Relaxed structures: BAl3Sb4

Hydrostatic pressure was applied to BAl3Sb4. The atoms and the lattice relaxed at each pressure.

BAl3Sb4 (R3m), at 0.5 GPa, relaxed in r2SCAN (our DFT code):
{"group": "R3m", "cell": {"a": 4.199, "c": 41.647}, "sites": [["Al", "3a", 0, 0, 0.5036], ["Al", "3a", 0, 0, 0.7499], ["Al", "3a", 0, 0, 0.9961], ["B", "3a", 0, 0, 0.2487], ["Sb", "3a", 0, 0, 0.1938], ["Sb", "3a", 0, 0, 0.4399], ["Sb", "3a", 0, 0, 0.6861], ["Sb", "3a", 0, 0, 0.9319]]}

BAl3Sb4 (R3m), at 0.5 GPa, relaxed in PBEsol (our DFT code):
{"group": "R3m", "cell": {"a": 4.173, "c": 41.577}, "sites": [["Al", "3a", 0, 0, 0.5037], ["Al", "3a", 0, 0, 0.7497], ["Al", "3a", 0, 0, 0.9957], ["B", "3a", 0, 0, 0.2489], ["Sb", "3a", 0, 0, 0.1942], ["Sb", "3a", 0, 0, 0.4401], ["Sb", "3a", 0, 0, 0.6861], ["Sb", "3a", 0, 0, 0.9316]]}

BAl3Sb4 (R3m), at 0.5 GPa, relaxed in LDA (VASP):
{"group": "R3m", "cell": {"a": 4.155, "c": 41.407}, "sites": [["Al", "3a", 0, 0, 0.5037], ["Al", "3a", 0, 0, 0.7497], ["Al", "3a", 0, 0, 0.9956], ["B", "3a", 0, 0, 0.249], ["Sb", "3a", 0, 0, 0.1942], ["Sb", "3a", 0, 0, 0.4401], ["Sb", "3a", 0, 0, 0.6861], ["Sb", "3a", 0, 0, 0.9316]]}

BAl3Sb4 (R3m), at 0.5 GPa, relaxed in HSE06 (our DFT code):
{"group": "R3m", "cell": {"a": 4.184, "c": 41.601}, "sites": [["Al", "3a", 0, 0, 0.0041], ["Al", "3a", 0, 0, 0.2502], ["Al", "3a", 0, 0, 0.4963], ["B", "3a", 0, 0, 0.7513], ["Sb", "3a", 0, 0, 0.0682], ["Sb", "3a", 0, 0, 0.3139], ["Sb", "3a", 0, 0, 0.56], ["Sb", "3a", 0, 0, 0.8061]]}

BAl3Sb4 (R3m), at 1 GPa, relaxed in r2SCAN (our DFT code):
{"group": "R3m", "cell": {"a": 4.187, "c": 41.558}, "sites": [["Al", "3a", 0, 0, 0.004], ["Al", "3a", 0, 0, 0.2502], ["Al", "3a", 0, 0, 0.4964], ["B", "3a", 0, 0, 0.7513], ["Sb", "3a", 0, 0, 0.0681], ["Sb", "3a", 0, 0, 0.3138], ["Sb", "3a", 0, 0, 0.56], ["Sb", "3a", 0, 0, 0.8062]]}

BAl3Sb4 (R3m), at 1 GPa, relaxed in PBEsol (our DFT code):
{"group": "R3m", "cell": {"a": 4.161, "c": 41.49}, "sites": [["Al", "3a", 0, 0, 0.5036], ["Al", "3a", 0, 0, 0.7497], ["Al", "3a", 0, 0, 0.9956], ["B", "3a", 0, 0, 0.249], ["Sb", "3a", 0, 0, 0.1942], ["Sb", "3a", 0, 0, 0.4401], ["Sb", "3a", 0, 0, 0.6861], ["Sb", "3a", 0, 0, 0.9316]]}

BAl3Sb4 (R3m), at 1 GPa, relaxed in LDA (VASP):
{"group": "R3m", "cell": {"a": 4.143, "c": 41.324}, "sites": [["Al", "3a", 0, 0, 0.5036], ["Al", "3a", 0, 0, 0.7496], ["Al", "3a", 0, 0, 0.9956], ["B", "3a", 0, 0, 0.249], ["Sb", "3a", 0, 0, 0.1942], ["Sb", "3a", 0, 0, 0.4402], ["Sb", "3a", 0, 0, 0.6861], ["Sb", "3a", 0, 0, 0.9316]]}

BAl3Sb4 (R3m), at 1 GPa, relaxed in HSE06 (our DFT code):
{"group": "R3m", "cell": {"a": 4.172, "c": 41.515}, "sites": [["Al", "3a", 0, 0, 0.5036], ["Al", "3a", 0, 0, 0.7498], ["Al", "3a", 0, 0, 0.9959], ["B", "3a", 0, 0, 0.2487], ["Sb", "3a", 0, 0, 0.1939], ["Sb", "3a", 0, 0, 0.44], ["Sb", "3a", 0, 0, 0.6862], ["Sb", "3a", 0, 0, 0.9318]]}

BAl3Sb4 (R3m), at 1.5 GPa, relaxed in r2SCAN (our DFT code):
{"group": "R3m", "cell": {"a": 4.176, "c": 41.473}, "sites": [["Al", "3a", 0, 0, 0.5036], ["Al", "3a", 0, 0, 0.7498], ["Al", "3a", 0, 0, 0.996], ["B", "3a", 0, 0, 0.2488], ["Sb", "3a", 0, 0, 0.1938], ["Sb", "3a", 0, 0, 0.44], ["Sb", "3a", 0, 0, 0.6862], ["Sb", "3a", 0, 0, 0.9319]]}

BAl3Sb4 (R3m), at 1.5 GPa, relaxed in PBEsol (our DFT code):
{"group": "R3m", "cell": {"a": 4.149, "c": 41.406}, "sites": [["Al", "3a", 0, 0, 0.0044], ["Al", "3a", 0, 0, 0.2504], ["Al", "3a", 0, 0, 0.4964], ["B", "3a", 0, 0, 0.751], ["Sb", "3a", 0, 0, 0.0684], ["Sb", "3a", 0, 0, 0.3138], ["Sb", "3a", 0, 0, 0.5598], ["Sb", "3a", 0, 0, 0.8058]]}

BAl3Sb4 (R3m), at 1.5 GPa, relaxed in LDA (VASP):
{"group": "R3m", "cell": {"a": 4.132, "c": 41.244}, "sites": [["Al", "3a", 0, 0, 0.5036], ["Al", "3a", 0, 0, 0.7496], ["Al", "3a", 0, 0, 0.9955], ["B", "3a", 0, 0, 0.2491], ["Sb", "3a", 0, 0, 0.1942], ["Sb", "3a", 0, 0, 0.4402], ["Sb", "3a", 0, 0, 0.6861], ["Sb", "3a", 0, 0, 0.9316]]}

BAl3Sb4 (R3m), at 1.5 GPa, relaxed in HSE06 (our DFT code):
{"group": "R3m", "cell": {"a": 4.161, "c": 41.433}, "sites": [["Al", "3a", 0, 0, 0.0041], ["Al", "3a", 0, 0, 0.2502], ["Al", "3a", 0, 0, 0.4964], ["B", "3a", 0, 0, 0.7512], ["Sb", "3a", 0, 0, 0.0682], ["Sb", "3a", 0, 0, 0.3138], ["Sb", "3a", 0, 0, 0.5599], ["Sb", "3a", 0, 0, 0.806]]}
